Cs2RbRhCl6 (Fm-3m)

Cs2RbRhCl6 was derived from Cs2KRhCl6 (Fm-3m) by replacing K by Rb.

We optimised the atoms and lattice with plane-wave r2SCAN in our DFT code, keeping the symmetry. We then ran the hybrid HSE06 (VASP) and the hybrid HISS+SOC (our DFT code) on the result. For comparison we relaxed it with PBEsol (our DFT code).

Computing times, on virtual CPUs of a shared AMD EPYC server
Method | k-points | One run
r2SCAN (our DFT code) | 4×4×4 | 36 s on 1 CPU
PBEsol (our DFT code) | 4×4×4 | 21 s on 1 CPU
revTPSS (VASP) | 4×4×4 | not given
TASK (VASP) | 4×4×4 | not given
HISS+SOC (our DFT code) | 2×2×2 | 1.8 min on 2 CPUs
HSE06 (VASP) | 2×2×2 | not given
One run is the wall time to compute the 10-atom cell from scratch, at fixed geometry with those k-points, plus any analysis of its bands, orbitals and charges, which differs between methods.

HISS is a doubly range-separated hybrid on PBE, with exact exchange only at middle range.

The crystal is cubic (Fm-3m). Its primitive cell in extended XYZ format, in Å:
10
Lattice="0 5.4187 5.4187 5.4187 0 5.4187 5.4187 5.4187 0" pbc="T T T"
Cl 3.068 5.419 5.419
Cl 7.77 5.419 5.419
Cl 5.419 3.068 5.419
Cl 5.419 7.77 5.419
Cl 5.419 5.419 3.068
Cl 5.419 5.419 7.77
Rb 0 0 0
Rh 5.419 5.419 5.419
Cs 2.709 2.709 2.709
Cs 8.128 8.128 8.128

Rb has 6 Cl at 3.07 Å; Rh has 6 Cl at 2.35 Å.

Band gap (eV): r2SCAN gives 2.15, HSE06 gives 3.54, PBEsol gives 1.74, HISS+SOC gives 4.36
Formation energy (eV/atom): r2SCAN gives −1.752, PBEsol gives −1.537
Volume per atom (Å³): r2SCAN gives 31.82, PBEsol gives 30.60
Bulk modulus (GPa): PBEsol gives 21
Harmonic-mean electron mass (m_e): r2SCAN gives 0.925, PBEsol gives 0.779
Harmonic-mean hole mass (m_e): r2SCAN gives 4.34, PBEsol gives 3.82
Mean electronic permittivity: r2SCAN gives 2.92, PBEsol gives 3.17
Shear modulus (GPa): PBEsol gives 8

In r2SCAN the gap is direct; the valence edge is mainly Rh d and Cl p; the conduction edge is mainly Rh d and Cl p. TASK in the program VASP disagrees on the harmonic-mean electron mass, giving 1.300 m_e.

At 0 K, r2SCAN finds no imaginary vibration at the zone centre, though PBEsol finds a vibration that is very soft or unstable.